Rb2CaZnF6 (Fm-3m)

Rb2CaZnF6 was derived from Rb2CdZnF6 (Fm-3m) by replacing Cd by Ca.

We optimised the atoms and lattice with plane-wave r2SCAN in VASP, keeping the symmetry. We then ran the hybrid HSE06 (VASP) on the result.

Computing times, on virtual CPUs of a shared Intel Xeon server
Method | k-points | One run
r2SCAN (VASP) | 5×5×5 | 5.1 min on 1 CPU
SCAN (VASP) | 5×5×5 | 6.4 min on 1 CPU
HSE06 (VASP) | 3×3×3 | 4.9 min on 2 CPUs
DD-RSH-CAM (VASP) | 3×3×3 | 4.8 min on 2 CPUs
HSE06+BSE (VASP) | 4×4×4 | 6.3 min on 16 CPUs
One run is the wall time to compute the 10-atom cell from scratch, at fixed geometry with those k-points, plus any analysis of its bands, orbitals and charges, which differs between methods. One run of DD-RSH-CAM (VASP) leaves out the run for its permittivity. The time of a method with +BSE in its name includes its semilocal bands and screening, but not the run whose gap it borrows.

For the thermal conductivity, force constants were fitted to randomly displaced supercells, with k-meshes of their own, for the phonons' Boltzmann equation with three-phonon, four-phonon and isotope scattering. The crystal is perfect, ordered and at its 0 K volume, and conduction and scattering by electrons are left out. With r2SCAN or PBEsol, half of about 90 measured crystals came within a fifth and nine in ten within a factor of 2, not counting the softest and most anharmonic, for which no value is given. Heat that tunnels between modes is added, by Wigner's formula. Where no program gave Born charges under r2SCAN, PBEsol's were used, which in eleven tests changed a value by up to 4%. Where vibrations are sensitive to thermal motion, as here, PBEsol has typically come out a sixth too low. A random alloy can conduct several times less than an ordered one, and tens of times less if its masses differ widely. A learned potential lacks long-range dipole forces, and is typically 10 to 25% from DFT.

data_Rb2CaZnF6
_symmetry_space_group_name_H-M 'Fm-3m'
_symmetry_Int_Tables_number 225
_cell_length_a 8.555
_cell_length_b 8.555
_cell_length_c 8.555
_cell_angle_alpha 90
_cell_angle_beta 90
_cell_angle_gamma 90
loop_
_atom_site_label
_atom_site_fract_x
_atom_site_fract_y
_atom_site_fract_z
F1 0 0 0.2614
Zn1 0 0 0.5
Rb1 0.25 0.25 0.25
Ca1 0 0 0

At 0 K, PBEsol in the program VASP finds no imaginary vibration at the zone centre.

Method | Band gap (eV) | Formation energy (eV/atom) | Volume per atom (Å³) | Mean lattice thermal conductivity at 300 K (W/(m K))
r2SCAN | 6.31 | −3.291 | 15.65 | 2.01
HSE06 | 7.92 | n/a | n/a | n/a

In r2SCAN the gap is indirect; the valence edge is mainly F p and Zn d; the conduction edge is mainly Zn s and F s. The hybrid DD-RSH-CAM in the program VASP disagrees on the band gap, giving 12.11 eV. BEEF-vdW in the program VASP disagrees on the volume per atom, giving 16.98 Å³. Excitons were added by the Bethe-Salpeter equation (HSE06+BSE, in VASP), on r2SCAN bands moved rigidly to the gap of HSE06. In tests, such excitons' binding energies lay 10 to 90% above those of published calculations. The ions are held still. In a polar crystal their screening weakens the real binding, at times severalfold if it is well under 1 eV. The equation's k-mesh and limited bands can put its refractive index 5% off, or 10% near the absorption edge. HSE06's gap is often 1 to 3 eV too narrow in a wide-gap crystal, and about 1 eV in a thin film, which puts the excitons too low by as much, and an index up to 15% too high. In HSE06+BSE, the lowest direct exciton's binding energy is 2.56 eV and the mean refractive index at 589 nm is 1.52. The binding energy counts from the smallest direct gap, and that exciton is dark or weak.